Relaxed structures: ZnSnO3

Films of ZnSnO3 with (0001) faces were cut to different thicknesses. Each has the bulk's composition, and bare surfaces. Indices refer to the conventional cell of the ordered crystal (R-3). The in-plane lattice was held at the bulk's, and all atoms relaxed.

The (0001) surface of ZnSnO3 (R-3), 4.8 Å film, relaxed in PBE (Quantum ESPRESSO):
10
Lattice="5.3751 0 0 -2.6876 4.655 0 0 0 16.8342" pbc="T T F"
Zn 0 3.103 6.988
O 3.637 0.093 7.262
O 0.95 1.459 7.262
O 3.476 3.103 7.262
Sn 0 0 8.417
Sn 2.688 1.552 8.417
O 1.738 0.093 9.572
O 4.426 1.459 9.572
O 1.899 3.103 9.572
Zn 0 3.103 9.846

The (0001) surface of ZnSnO3 (R-3), 9.5 Å film, relaxed in PBE (Quantum ESPRESSO):
20
Lattice="5.3751 0 0 -2.6876 4.655 0 0 0 21.5983" pbc="T T F"
Zn 0 3.103 7.084
O 3.585 0.129 7.242
O 1.007 1.486 7.242
O 3.471 3.04 7.242
Sn 0 0 8.23
Sn 2.688 1.552 8.518
O 1.661 0.046 9.558
O 4.505 1.416 9.558
O 1.897 3.194 9.558
Zn 0 3.103 10.331
Zn 0 0 11.268
O 0.87 1.688 12.04
O -1.661 3.058 12.04
O 0.791 4.565 12.04
Sn 2.688 1.552 13.08
Sn 0 3.103 13.368
O 1.904 0.063 14.356
O 4.369 1.617 14.356
O 1.79 2.975 14.356
Zn 0 0 14.514

The (0001) surface of ZnSnO3 (R-3), 14.3 Å film, relaxed in PBE (Quantum ESPRESSO):
30
Lattice="5.3751 0 0 -2.6876 4.655 0 0 0 26.3624" pbc="T T F"
Zn 0 3.103 7.092
O 3.588 0.126 7.248
O 1.003 1.484 7.248
O 3.471 3.044 7.248
Sn 0 0 8.246
Sn 2.688 1.552 8.514
O 1.663 0.053 9.568
O 4.498 1.414 9.568
O 1.902 3.188 9.568
Zn 0 3.103 10.351
Zn 0 0 11.289
O 0.836 1.714 12.024
O -1.621 3.074 12.024
O 0.785 4.522 12.024
Sn 2.688 1.552 12.925
Sn 0 3.103 13.437
O 1.902 0.133 14.338
O 4.309 1.581 14.338
O 1.852 2.941 14.338
Zn 0 0 15.074
Zn 2.688 1.552 16.012
O 0.786 1.467 16.795
O -1.81 3.241 16.795
O 1.024 4.602 16.795
Sn 0 3.103 17.848
Sn 0 0 18.117
O -0.784 1.611 19.114
O 1.685 3.171 19.114
O -0.901 4.529 19.114
Zn 2.688 1.552 19.271

The (0001) surface of ZnSnO3 (R-3), 19.1 Å film, relaxed in PBE (Quantum ESPRESSO):
40
Lattice="5.3751 0 0 -2.6876 4.655 0 0 0 31.1264" pbc="T T F"
Zn 0 3.103 7.092
O 3.588 0.126 7.25
O 1.003 1.484 7.25
O 3.471 3.044 7.25
Sn 0 0 8.248
Sn 2.688 1.552 8.517
O 1.663 0.053 9.569
O 4.498 1.414 9.569
O 1.902 3.188 9.569
Zn 0 3.103 10.348
Zn 0 0 11.292
O 0.839 1.712 12.026
O -1.624 3.072 12.026
O 0.785 4.525 12.026
Sn 2.688 1.552 12.937
Sn 0 3.103 13.428
O 1.908 0.128 14.346
O 4.31 1.588 14.346
O 1.845 2.939 14.346
Zn 0 0 15.098
Zn 2.688 1.552 16.028
O 0.78 1.424 16.781
O -1.845 3.268 16.781
O 1.065 4.619 16.781
Sn 0 3.103 17.698
Sn 0 0 18.189
O -0.785 1.682 19.101
O 1.624 3.134 19.101
O -0.839 4.494 19.101
Zn 2.688 1.552 19.834
Zn 0 3.103 20.778
O 3.565 0.138 21.557
O 1.024 1.499 21.557
O 3.474 3.019 21.557
Sn 0 0 22.609
Sn 2.688 1.552 22.879
O 1.685 0.067 23.876
O 4.474 1.425 23.876
O 1.904 3.162 23.876
Zn 0 3.103 24.035
